Relaxed structures from a DFT study of interstitial B in ZnSe (F-43m)

They can include metastable forms and reference structures, such as a clean host or a free molecule. Learned potentials proposed many of the starting structures, and made any amorphous part.

A periodic cell (BSe64Zn64, atomic moments summing to 0.7 μB), relaxed in r2SCAN:
129
Lattice="-11.333 0 11.333 0 11.333 11.333 -11.333 11.333 0" pbc="T T T"
Zn -0.006 0.005 0.008
Zn -5.655 5.653 0.018
Zn -8.491 8.501 0.019
Zn -2.823 0.006 2.825
Zn -5.653 2.884 2.787
Zn -8.505 5.675 2.832
Zn -11.332 8.502 2.835
Zn -5.669 8.502 2.832
Se -4.239 4.276 4.23
Se -7.085 7.083 4.249
Se -9.918 9.916 4.249
Se -12.744 12.756 4.244
Zn -5.433 0.316 5.448
Zn -2.744 2.936 5.631
Zn -8.498 2.86 5.669
Zn -11.334 5.675 5.661
Zn -5.664 5.672 5.663
Zn -14.149 8.503 5.676
Zn -8.501 8.504 5.666
Zn -2.838 8.501 5.663
Zn -11.332 11.34 5.665
Se -7.08 4.253 7.086
Se -9.917 7.083 7.081
Se -4.252 7.084 7.084
Se -12.748 9.922 7.083
Se -7.084 9.917 7.082
Se -9.917 12.75 7.081
Se -15.444 12.894 7.083
Se -12.72 15.616 7.104
Se -18.072 10.926 7.424
Zn -11.379 2.884 8.513
Zn -5.653 2.866 8.514
Zn -14.148 5.653 8.51
Zn -8.503 5.672 8.502
Zn -2.828 5.685 8.505
Zn -11.335 8.502 8.498
Zn -5.668 8.505 8.499
Zn -14.201 11.304 8.506
Zn -8.503 11.335 8.499
Zn -2.837 11.339 8.5
Zn -11.348 14.146 8.505
Zn -8.537 16.972 8.509
Zn -8.716 0.315 8.73
Se -9.936 4.276 9.928
Se -12.759 7.095 9.915
Se -7.083 7.084 9.914
Se -15.643 9.848 9.857
Se -9.919 9.917 9.914
Se -4.249 9.916 9.918
Se -12.766 12.726 9.915
Se -7.083 12.748 9.915
Se -9.936 15.548 9.934
Se -15.566 15.603 9.934
Se -12.745 18.427 9.928
Se -18.417 12.894 10.056
Zn -14.163 2.839 11.336
Zn -11.348 5.699 11.338
Zn -5.661 5.685 11.338
Zn -14.189 8.533 11.31
Zn -8.503 8.502 11.329
Zn -2.831 8.509 11.336
Zn -16.993 11.303 11.299
Zn -11.341 11.33 11.335
Zn -5.666 11.339 11.33
Zn -8.506 14.149 11.342
Zn -14.164 14.156 11.336
Zn -11.337 16.993 11.335
Zn -8.535 2.936 11.423
Se -12.751 4.26 12.748
Se -15.585 7.095 12.74
Se -7.083 9.918 12.742
Se -15.584 12.726 12.734
Se -4.246 12.752 12.748
Se -7.099 15.591 12.74
Se -9.925 18.419 12.749
Se -9.922 7.096 12.752
Se -18.416 9.922 12.752
Se -12.749 9.911 12.751
Se -9.916 12.726 12.762
Se -21.256 12.755 12.755
Se -18.395 15.616 12.78
Se -12.749 15.572 12.75
Se -15.572 18.427 12.755
Se -12.745 21.255 12.753
Zn -11.338 2.84 14.162
Zn -14.162 5.699 14.151
Zn -8.52 5.665 14.153
Zn -11.311 8.531 14.189
Zn -5.686 8.498 14.155
Zn -19.834 11.34 14.167
Zn -14.164 11.33 14.158
Zn -8.517 11.292 14.179
Zn -16.995 14.146 14.152
Zn -11.334 14.157 14.165
Zn -14.165 16.994 14.163
Se -7.104 12.823 15.506
Se -18.398 18.354 15.521
Se -12.747 7.096 15.577
Se -15.585 9.917 15.58
Se -9.855 9.862 15.644
Se -18.419 12.75 15.582
Se -12.737 12.727 15.583
Se -15.566 15.548 15.563
Se -21.257 15.58 15.576
Se -9.923 15.587 15.577
Se -12.752 18.419 15.575
Se -15.581 21.251 15.581
Zn -11.348 5.664 16.979
Zn -17.001 11.335 16.997
Zn -11.321 11.292 16.983
Zn -14.158 14.149 16.993
Zn -19.833 14.176 17
Zn -16.991 16.972 16.962
Zn -19.766 19.681 17.069
Se -12.757 9.918 18.416
Se -15.584 12.748 18.417
Se -9.993 12.822 18.395
Se -18.418 15.588 18.415
Se -12.759 15.591 18.4
Se -15.527 18.346 18.372
Se -21.312 18.353 18.434
B -18.451 20.471 18.384
Zn -11.344 8.497 19.814
Zn -17.004 14.173 19.829
Zn -17.082 19.62 19.751
Se -21.248 21.249 21.249
Se -12.751 12.752 21.253
Se -15.579 15.579 21.253
Se -18.461 18.345 21.307

A periodic cell (BSe64Zn64, charge +2, atomic moments summing to 0.7 μB), relaxed in r2SCAN:
129
Lattice="-11.333 0 11.333 0 11.333 11.333 -11.333 11.333 0" pbc="T T T"
Zn -5.63 2.879 2.797
Zn -8.461 5.712 2.797
Zn -3.033 0.035 3.032
Zn -11.307 8.292 3.055
Se -4.212 4.284 4.212
Se -7.053 7.126 4.213
Se -9.934 9.932 4.215
Se -12.732 12.736 4.209
Zn -8.431 2.914 5.579
Zn -2.797 2.879 5.629
Zn -5.623 5.715 5.623
Zn -8.464 8.535 5.636
Zn -5.716 0.063 5.715
Zn -11.286 5.605 5.735
Zn -14.198 8.477 5.729
Zn -11.332 11.341 5.675
Se -7.038 4.3 7.038
Se -9.893 7.121 7.047
Se -15.54 12.782 7.043
Se -4.212 7.126 7.054
Se -12.747 9.921 7.066
Se -7.065 9.944 7.065
Se -9.915 12.757 7.073
Se -12.722 15.61 7.059
Zn -8.378 0.166 8.377
Zn -11.195 2.925 8.407
Zn -5.578 2.914 8.43
Zn -8.437 5.746 8.437
Zn -14.159 5.67 8.527
Zn -2.797 5.712 8.46
Zn -16.995 8.522 8.52
Zn -11.308 8.528 8.479
Zn -5.636 8.536 8.463
Zn -14.139 11.369 8.476
Zn -8.488 11.353 8.488
Zn -11.321 14.19 8.486
Se -9.863 4.328 9.863
Se -12.729 7.11 9.889
Se -7.047 7.12 9.893
Se -15.553 9.944 9.887
Se -9.896 9.935 9.896
Se -4.216 9.932 9.934
Se -18.325 12.815 9.857
Se -12.732 12.775 9.898
Se -7.073 12.757 9.916
Se -15.542 15.632 9.893
Se -9.914 15.604 9.913
Se -12.732 18.471 9.932
B -10.885 0.437 10.888
Zn -8.405 2.928 11.19
Zn -5.733 5.607 11.286
Zn -16.975 5.694 11.319
Zn -11.291 5.732 11.291
Zn -3.053 8.295 11.306
Zn -14.13 8.541 11.306
Zn -8.479 8.528 11.307
Zn -5.676 11.341 11.331
Zn -16.934 11.382 11.289
Zn -11.304 11.368 11.303
Zn -14.14 14.2 11.306
Zn -8.488 14.19 11.32
Zn -11.329 17.007 11.328
Zn -14.111 2.852 11.39
Zn -19.801 8.561 11.38
Zn -11.95 21.838 11.989
Se -21.279 12.717 12.455
Se -12.712 4.31 12.711
Se -15.553 7.117 12.711
Se -9.888 7.11 12.729
Se -7.066 9.921 12.747
Se -18.355 9.96 12.712
Se -12.718 9.95 12.719
Se -4.211 12.736 12.734
Se -15.554 12.784 12.727
Se -9.898 12.775 12.733
Se -12.744 15.613 12.745
Se -7.06 15.609 12.723
Se -9.932 18.471 12.734
Se -18.445 15.556 12.757
Se -15.722 18.28 12.8
Se -13.3 20.699 13.301
Zn -11.389 2.854 14.11
Zn -14.147 5.722 14.147
Zn -16.949 8.527 14.148
Zn -11.305 8.541 14.13
Zn -19.821 11.284 14.107
Zn -14.129 11.367 14.129
Zn -8.476 11.369 14.139
Zn -11.306 14.2 14.139
Zn -8.526 5.67 14.157
Zn -5.728 8.477 14.197
Zn -17.001 14.143 14.156
Zn -14.199 16.943 14.198
Se -18.456 12.729 15.544
Se -7.044 12.783 15.541
Se -21.268 15.543 15.545
Se -9.893 15.632 15.543
Se -12.712 7.118 15.553
Se -9.886 9.944 15.555
Se -15.553 9.962 15.553
Se -12.727 12.784 15.554
Se -15.616 15.539 15.616
Se -18.459 18.388 15.613
Se -12.801 18.278 15.724
Se -15.713 21.206 15.714
Zn -14.148 8.527 16.949
Zn -11.29 11.382 16.934
Zn -11.319 5.695 16.974
Zn -8.52 8.522 16.994
Zn -16.981 11.347 16.981
Zn -14.158 14.143 17
Zn -19.837 14.165 16.991
Zn -17.018 16.987 17.017
Se -9.858 12.815 18.326
Se -12.712 9.96 18.356
Se -18.43 15.569 18.431
Se -12.76 15.555 18.446
Se -21.262 18.459 18.448
Se -18.43 21.25 18.429
Se -15.543 12.729 18.457
Se -15.615 18.387 18.46
Zn -11.381 8.561 19.801
Zn -14.107 11.282 19.822
Zn -16.99 14.164 19.837
Zn -19.836 17.014 19.834
Se -12.456 12.712 21.286
Se -15.545 15.543 21.269
Se -18.448 18.457 21.261
Se -21.255 21.55 21.257

A periodic cell (BSe27Zn27, charge +3), relaxed in r2SCAN:
55
Lattice="-8.4998 0 8.4998 0 8.4998 8.4998 -8.4998 8.4998 0" pbc="T T T"
Zn -0.217 0.238 0.217
Zn -2.668 2.682 0.168
Zn -5.667 5.66 0.206
Zn -2.625 0.235 2.624
Zn -0.173 2.682 2.666
Zn -5.684 2.873 2.879
Zn -8.46 5.657 2.872
Zn -2.881 5.681 2.88
Zn -5.657 8.448 2.88
Se -4.256 4.246 4.261
Se -7.073 7.059 4.267
Se -9.9 9.92 4.318
Zn -8.461 2.876 5.649
Zn -5.683 0.209 5.685
Zn -2.876 2.87 5.688
Zn -11.127 5.666 5.663
Zn -5.666 5.654 5.672
Zn -0.212 5.657 5.666
Zn -2.877 8.449 5.656
Zn -8.46 8.45 5.682
Zn -5.671 11.112 5.666
Se -7.078 4.245 7.081
Se -9.897 7.101 7.115
Se -4.258 7.061 7.078
Se -12.722 9.93 7.122
Se -7.11 9.879 7.114
Se -9.94 12.713 7.117
Zn -5.651 2.875 8.467
Zn -8.454 5.682 8.457
Zn -2.869 5.656 8.466
Zn -11.319 8.51 8.516
Zn -5.679 8.45 8.46
Zn -8.509 11.319 8.512
Se -9.918 4.321 9.917
Se -12.723 7.101 9.939
Se -7.111 7.103 9.901
Se -15.52 9.92 9.94
Se -9.917 9.915 9.916
Se -4.317 9.922 9.903
Se -12.719 12.718 9.9
Se -7.11 12.715 9.942
Se -9.916 15.534 9.923
Zn -5.657 5.67 11.132
Zn -8.516 8.514 11.317
Zn -11.324 11.319 11.326
Se -9.936 7.104 12.72
Se -12.723 9.88 12.725
Se -7.117 9.93 12.721
Se -9.895 12.718 12.722
Se -12.933 15.388 12.941
Se -15.386 12.924 12.952
B -14.171 14.191 14.164
Se -12.954 12.929 15.378
Se -15.403 15.38 15.4
Se -9.934 9.922 15.518

A periodic cell (BSe27Zn27, charge +3), relaxed in r2SCAN:
55
Lattice="-8.4998 0 8.4998 0 8.4998 8.4998 -8.4998 8.4998 0" pbc="T T T"
Zn -2.822 5.614 2.874
Zn -8.459 11.291 2.884
Se -6.969 6.936 4.092
Se -4.235 4.155 4.226
Se -9.87 9.697 4.528
Zn -6.437 8.986 5.124
Zn -5.632 5.564 5.64
Zn -0.094 5.746 5.734
Zn -2.859 8.485 5.736
Zn -11.429 11.339 5.771
B -9.09 8.795 6.138
Se -9.915 7.227 7.001
Se -7.158 4.279 7.057
Se -4.383 7.111 7.073
Se -7.557 9.708 7.071
Se -12.867 9.933 7.111
Se -10.042 12.817 7.103
Zn -5.791 2.865 8.5
Zn -2.97 5.729 8.525
Zn -0.085 8.507 8.496
Zn -11.428 8.625 8.517
Zn -5.73 14.181 8.467
Zn -8.493 5.634 8.558
Zn -5.755 8.392 8.621
Zn -2.839 11.277 8.55
Zn -8.771 11.563 8.681
Se -12.635 6.973 9.807
Se -15.635 9.872 9.929
Se -4.322 9.89 9.926
Se -7.099 12.747 9.915
Se -12.898 12.793 9.911
Se -10.014 15.611 9.917
Se -9.915 4.174 9.973
Se -7.229 7.095 9.996
Se -10.015 9.948 9.983
Zn -14.145 8.321 11.026
Zn -11.378 11.513 11.246
Zn -8.636 14.149 11.241
Zn -5.788 5.695 11.35
Zn -2.956 8.422 11.374
Zn -8.597 8.55 11.425
Zn -5.732 11.301 11.351
Se -9.999 7.091 12.78
Se -12.835 9.873 12.751
Se -7.158 9.943 12.776
Se -15.69 12.778 12.807
Se -9.98 12.784 12.764
Se -12.893 15.593 12.781
Zn -13.885 11.748 13.929
Zn -11.396 14.252 14.093
Zn -5.786 8.534 14.196
Zn -8.571 11.348 14.173
Se -9.966 9.919 15.583
Se -12.677 12.8 15.647
Se -15.647 15.595 15.621

A periodic cell (BSe27Zn27, charge +1), relaxed in r2SCAN:
55
Lattice="-8.4998 0 8.4998 0 8.4998 8.4998 -8.4998 8.4998 0" pbc="T T T"
Zn -2.816 5.641 2.855
Zn -5.479 8.313 2.944
Zn -0.218 2.884 3.034
Se -4.307 4.295 4.247
Se -7.146 7.136 4.219
Se -10.064 9.911 4.357
Zn -0.071 5.645 5.611
Zn -5.715 5.743 5.637
Zn -2.875 2.935 5.663
Zn -8.554 8.544 5.695
Zn -5.716 11.349 5.659
Se -7.132 4.289 7.037
Se -12.702 9.9 6.988
Se -9.936 7.054 7.069
Se -4.283 7.119 7.071
Se -7.118 9.938 7.079
Se -9.96 12.794 7.101
Zn -5.417 3.104 8.198
Zn -0.171 8.304 8.255
Zn -8.533 5.684 8.524
Zn -2.858 5.741 8.503
Zn -11.318 8.5 8.476
Zn -5.704 8.533 8.49
Zn -2.864 11.35 8.51
Zn -8.539 11.36 8.481
Zn -5.677 14.13 8.472
Se -14.981 9.413 9.26
Se -9.943 4.246 9.922
Se -12.681 6.99 9.879
Se -7.114 7.1 9.901
Se -9.939 9.92 9.893
Se -4.287 9.935 9.906
Se -12.757 12.786 9.918
Se -7.111 12.755 9.896
Se -9.936 15.634 9.934
B -16.109 10.161 10.446
Zn -5.738 5.689 11.318
Zn -8.533 8.514 11.315
Zn -2.906 8.547 11.343
Zn -11.33 11.344 11.296
Zn -5.693 11.362 11.321
Zn -8.514 14.17 11.297
Se -9.952 7.108 12.741
Se -12.771 9.947 12.72
Se -7.104 9.92 12.721
Se -9.934 12.763 12.718
Se -12.781 15.559 12.723
Se -15.62 12.759 12.752
Zn -11.369 8.53 14.15
Zn -5.695 8.499 14.103
Zn -8.512 11.343 14.109
Zn -11.362 14.168 14.146
Se -15.588 15.486 15.478
Se -9.937 9.948 15.554
Se -12.759 12.727 15.555

A periodic cell (BSe64Zn64, charge +1), relaxed in r2SCAN:
129
Lattice="-11.333 0 11.333 0 11.333 11.333 -11.333 11.333 0" pbc="T T T"
Zn -2.844 2.847 0.041
Zn -5.681 2.854 2.849
Zn -8.501 5.671 2.84
Zn -2.874 0.043 2.865
Zn -2.858 5.695 2.869
Zn -5.602 8.44 2.864
Zn -8.262 11.104 2.991
Zn -0.203 2.936 3.059
Se -4.286 4.283 4.275
Se -7.107 7.109 4.258
Se -9.948 9.947 4.253
Se -12.878 12.762 4.38
Zn -8.496 2.852 5.662
Zn -2.915 2.893 5.748
Zn -11.333 5.674 5.665
Zn -5.696 5.708 5.682
Zn -0.038 5.703 5.701
Zn -14.169 8.502 5.67
Zn -8.514 8.529 5.681
Zn -2.848 8.527 5.679
Zn -11.364 11.375 5.707
Zn -8.536 14.183 5.682
Se -7.101 4.276 7.092
Se -9.927 7.103 7.079
Se -4.264 7.112 7.097
Se -12.749 9.906 7.093
Se -7.092 9.939 7.085
Se -15.603 12.735 7.105
Se -9.927 12.765 7.104
Se -12.776 15.616 7.121
Zn -0.031 8.442 8.438
Zn -5.62 2.887 8.453
Zn -14.165 5.665 8.507
Zn -8.508 5.713 8.494
Zn -2.851 5.709 8.53
Zn -11.336 8.503 8.52
Zn -5.675 8.531 8.508
Zn -14.159 11.332 8.508
Zn -8.507 11.345 8.512
Zn -2.846 11.345 8.497
Zn -11.349 14.187 8.514
Zn -5.669 14.165 8.505
Zn -8.497 16.982 8.499
Se -18.323 12.73 9.825
Se -9.939 4.273 9.904
Se -12.739 7.066 9.926
Se -7.09 7.104 9.924
Se -15.567 9.896 9.914
Se -9.921 9.926 9.923
Se -4.253 9.94 9.926
Se -12.755 12.755 9.923
Se -7.089 12.755 9.922
Se -15.593 15.609 9.936
Se -9.92 15.589 9.925
Se -12.758 18.442 9.942
Zn -8.22 3.07 11.053
Zn -0.169 11.099 11.089
Zn -5.663 5.712 11.343
Zn -14.148 8.493 11.337
Zn -8.505 8.521 11.337
Zn -2.851 8.527 11.348
Zn -16.95 11.327 11.329
Zn -11.335 11.343 11.339
Zn -5.68 11.345 11.34
Zn -14.162 14.185 11.33
Zn -8.504 14.172 11.338
Zn -11.34 17.003 11.334
Zn -5.662 16.981 11.333
Zn -8.489 19.787 11.325
Zn -11.342 5.674 11.381
Se -20.646 12.222 12.138
Se -15.57 7.066 12.739
Se -18.32 9.82 12.729
Se -15.572 12.753 12.747
Se -12.794 4.286 12.788
Se -9.921 7.098 12.755
Se -12.751 9.921 12.753
Se -7.09 9.925 12.755
Se -9.919 12.756 12.752
Se -4.27 12.764 12.761
Se -18.406 15.606 12.774
Se -12.751 15.59 12.754
Se -7.091 15.59 12.755
Se -15.58 18.436 12.761
Se -9.917 18.418 12.751
Se -12.756 21.28 12.782
B -21.741 13.086 13.278
Zn -8.544 5.682 14.178
Zn -11.342 8.512 14.175
Zn -5.685 8.507 14.17
Zn -14.159 11.335 14.171
Zn -8.506 11.343 14.168
Zn -16.969 14.165 14.159
Zn -11.334 14.172 14.167
Zn -14.165 17.008 14.167
Zn -11.329 19.825 14.161
Se -12.767 7.111 15.601
Se -15.589 9.931 15.587
Se -9.918 9.92 15.585
Se -18.418 12.778 15.584
Se -12.75 12.755 15.585
Se -7.088 12.755 15.588
Se -21.279 15.634 15.64
Se -15.581 15.586 15.58
Se -9.92 15.59 15.585
Se -18.421 18.404 15.576
Se -12.747 18.424 15.581
Se -15.591 21.241 15.584
Zn -8.502 8.497 16.985
Zn -16.999 11.347 17.01
Zn -11.338 11.335 16.992
Zn -5.675 11.333 16.993
Zn -14.164 14.173 16.997
Zn -17.003 17 16.999
Se -12.754 9.931 18.422
Se -15.582 12.758 18.415
Se -9.913 12.753 18.405
Se -18.413 15.572 18.411
Se -12.747 15.586 18.416
Se -21.235 18.403 18.41
Se -15.579 18.406 18.416
Se -18.41 21.23 18.406
Zn -8.496 11.329 19.783
Zn -11.325 14.165 19.801
Zn -16.994 19.822 19.831
Se -12.753 12.778 21.247
Se -18.404 18.392 21.241
Se -21.227 21.154 21.156
Se -15.573 15.569 21.251

A periodic cell (BSe27Zn27, charge +1), relaxed in r2SCAN:
55
Lattice="-8.4998 0 8.4998 0 8.4998 8.4998 -8.4998 8.4998 0" pbc="T T T"
Zn -5.558 5.509 0.19
Zn -0.277 0.267 0.265
Zn -2.84 0.104 2.823
Zn -5.637 2.804 2.875
Zn -8.509 5.677 2.872
Zn -5.688 8.524 2.853
Se -4.247 4.288 4.224
Se -7.09 7.1 4.25
Se -9.886 9.967 4.221
Zn -0.25 5.466 5.488
Zn -13.92 8.577 5.528
Zn -2.858 2.844 5.601
Zn -11.294 5.713 5.638
Zn -8.504 8.54 5.649
Zn -8.456 2.853 5.664
Zn -5.667 5.693 5.654
Zn -2.877 8.521 5.67
Zn -5.691 11.346 5.668
Se -7.082 4.28 7.075
Se -9.905 7.111 7.066
Se -4.26 7.098 7.083
Se -7.084 9.931 7.078
Se -12.695 9.979 7.076
Se -10.004 12.673 7.103
Se -7.752 15.074 7.678
Zn -11.35 2.912 8.472
Zn -5.653 2.882 8.453
Zn -8.495 5.71 8.485
Zn -2.884 5.68 8.502
Zn -11.309 8.541 8.469
Zn -5.666 8.532 8.496
Zn -8.51 11.308 8.509
Se -9.916 4.291 9.897
Se -12.767 7.136 9.898
Se -7.079 7.107 9.905
Se -9.919 9.909 9.941
Se -15.559 9.965 9.916
Se -4.243 9.963 9.879
Se -12.756 12.742 9.921
Se -7.101 12.666 10.005
Se -10.001 15.58 9.995
Zn -8.485 2.908 11.314
Zn -11.343 5.711 11.301
Zn -5.645 5.721 11.292
Zn -8.462 8.527 11.334
Zn -11.332 11.35 11.335
Se -12.648 15.589 12.649
Se -9.939 7.124 12.739
Se -15.559 12.801 12.743
Se -12.768 9.941 12.75
Se -7.049 9.904 12.772
Se -9.907 12.732 12.762
B -14.98 15.883 15.196
Se -12.772 12.807 15.543
Se -9.947 9.959 15.557

A periodic cell (BSe64Zn64, charge +1), relaxed in r2SCAN:
129
Lattice="-11.333 0 11.333 0 11.333 11.333 -11.333 11.333 0" pbc="T T T"
Zn -2.808 2.765 0.066
Zn -5.677 5.657 0.051
Zn -8.555 8.54 0.054
Zn -2.793 0.025 2.807
Zn -8.493 5.658 2.845
Zn -2.832 5.663 2.841
Zn -11.26 8.549 2.759
Zn -5.673 8.51 2.837
Zn -5.664 2.823 2.85
Se -7.079 7.083 4.245
Se -9.88 9.945 4.218
Se -12.729 12.779 4.225
Se -4.252 4.249 4.25
Zn -13.927 8.641 5.497
Zn -11.3 5.709 5.633
Zn -8.487 8.521 5.645
Zn -11.28 11.388 5.615
Zn -8.556 14.11 5.627
Zn -8.483 2.833 5.662
Zn -2.822 2.841 5.653
Zn -5.663 5.673 5.664
Zn -0.012 5.659 5.663
Zn -2.838 8.5 5.668
Zn -16.955 11.339 5.656
Se -7.079 4.252 7.077
Se -9.894 7.098 7.065
Se -4.249 7.082 7.081
Se -7.079 9.92 7.08
Se -12.662 10.001 7.058
Se -9.914 12.748 7.097
Se -15.576 12.763 7.075
Se -12.754 15.581 7.086
Zn -8.513 0.033 8.492
Zn -11.32 2.846 8.486
Zn -5.664 2.847 8.496
Zn -8.49 5.677 8.489
Zn -2.835 5.673 8.496
Zn -11.306 8.524 8.459
Zn -5.662 8.504 8.492
Zn -0.01 8.509 8.505
Zn -8.497 11.32 8.503
Zn -14.146 11.358 8.457
Zn -5.675 14.117 8.507
Zn -11.346 14.166 8.501
Zn -8.55 16.991 8.505
Zn -14.004 5.425 8.742
Zn -17.274 8.719 8.771
Se -9.915 4.264 9.902
Se -12.745 7.112 9.905
Se -7.078 7.088 9.911
Se -15.557 9.938 9.915
Se -9.914 9.91 9.922
Se -4.246 9.918 9.91
Se -12.752 12.744 9.918
Se -7.091 12.726 9.933
Se -18.412 12.757 9.907
Se -15.578 15.584 9.913
Se -9.929 15.561 9.929
Se -12.748 18.415 9.915
Zn -11.32 0.03 11.305
Zn -8.494 2.851 11.32
Zn -11.324 5.677 11.328
Zn -5.662 5.672 11.32
Zn -8.489 8.5 11.333
Zn -2.82 8.516 11.321
Zn -11.332 11.332 11.331
Zn -5.667 11.31 11.337
Zn -16.992 11.365 11.331
Zn -14.165 14.169 11.325
Zn -8.504 14.153 11.341
Zn -11.346 16.993 11.328
Zn -14.175 8.495 11.356
Se -12.748 4.264 12.74
Se -9.92 7.09 12.745
Se -18.398 9.931 12.737
Se -12.752 9.915 12.749
Se -21.238 12.77 12.729
Se -18.408 15.593 12.744
Se -12.75 15.573 12.748
Se -15.573 18.425 12.731
Se -9.905 18.39 12.739
Se -12.727 21.272 12.717
Se -15.586 7.082 12.76
Se -7.078 9.901 12.764
Se -9.919 12.737 12.756
Se -4.264 12.725 12.765
Se -15.571 12.751 12.751
Se -7.091 15.557 12.769
Zn -11.318 2.86 14.141
Zn -8.506 5.672 14.143
Zn -19.805 11.364 14.139
Zn -16.986 14.173 14.14
Zn -14.138 17.043 14.133
Zn -11.343 8.499 14.17
Zn -14.168 11.329 14.173
Zn -8.495 11.329 14.167
Zn -11.33 14.165 14.164
Zn -16.954 19.843 14.161
Se -12.641 18.437 15.474
Se -15.541 21.288 15.543
Se -12.755 7.08 15.587
Se -15.585 9.914 15.585
Se -9.924 9.916 15.581
Se -7.076 12.731 15.591
Se -18.396 12.763 15.567
Se -12.753 12.752 15.583
Se -21.247 15.595 15.574
Se -15.554 15.598 15.563
Se -9.912 15.571 15.584
Se -18.425 18.44 15.572
Zn -17.258 16.746 16.804
Zn -8.536 8.496 17.006
Zn -17.004 11.333 16.992
Zn -11.341 11.334 16.999
Zn -14.174 14.155 17.002
B -15.037 18.809 17.976
Se -12.753 9.916 18.415
Se -15.584 12.745 18.411
Se -9.921 12.761 18.402
Se -18.51 15.484 18.435
Se -12.742 15.602 18.384
Se -21.264 18.413 18.418
Se -18.43 21.269 18.392
Se -16.192 17.871 18.991
Zn -14.164 11.333 19.831
Se -12.746 12.764 21.229
Se -21.246 21.262 21.235
Se -18.514 18.393 21.346
Se -15.607 15.48 21.35

A periodic cell (BSe27Zn27, charge +1), relaxed in r2SCAN:
55
Lattice="-8.4998 0 8.4998 0 8.4998 8.4998 -8.4998 8.4998 0" pbc="T T T"
Zn -0.164 2.688 2.713
Zn -5.637 2.873 2.819
Zn -8.479 5.714 2.815
Se -4.226 4.276 4.244
Se -7.055 7.113 4.237
Se -9.989 9.838 4.246
Se -7.678 12.273 4.9
Zn -8.468 2.888 5.644
Zn -2.851 2.845 5.655
Zn -5.631 5.717 5.652
Zn -8.497 8.488 5.66
Zn -0.264 5.966 5.939
Zn -5.498 11.161 5.875
Se -4.199 7.148 7.03
Se -7.048 4.291 7.055
Se -9.923 7.085 7.071
Se -12.74 9.905 7.055
Se -9.965 12.75 7.147
Se -7.076 9.838 7.155
Zn -5.614 2.897 8.434
Zn -8.453 0.094 8.501
Zn -11.289 2.886 8.489
Zn -14.161 5.695 8.521
Zn -8.458 5.715 8.461
Zn -2.79 5.787 8.47
Zn -11.316 8.527 8.482
Zn -5.579 8.512 8.513
Zn -8.473 11.347 8.53
Se -12.602 12.766 9.77
Se -9.883 4.306 9.915
Se -12.73 7.111 9.91
Se -7.059 7.139 9.858
Se -9.896 9.917 9.907
Se -15.517 9.991 9.919
Se -4.206 9.965 9.901
Se -7.066 12.773 9.914
Se -9.86 15.643 9.893
Zn -5.502 5.726 11.062
Zn -11.337 5.697 11.333
Zn -14.15 8.518 11.328
Zn -2.872 8.47 11.29
Zn -8.437 8.556 11.31
Zn -11.277 11.4 11.288
B -15.143 12.964 12.093
Se -9.906 7.144 12.709
Se -12.736 9.982 12.703
Se -7.055 9.958 12.734
Se -9.885 12.785 12.725
Se -12.769 15.561 12.701
Zn -5.646 8.531 14.103
Zn -11.303 8.596 14.128
Zn -11.318 14.2 14.115
Se -9.876 9.969 15.567
Se -12.729 12.797 15.587
Se -15.539 15.641 15.598
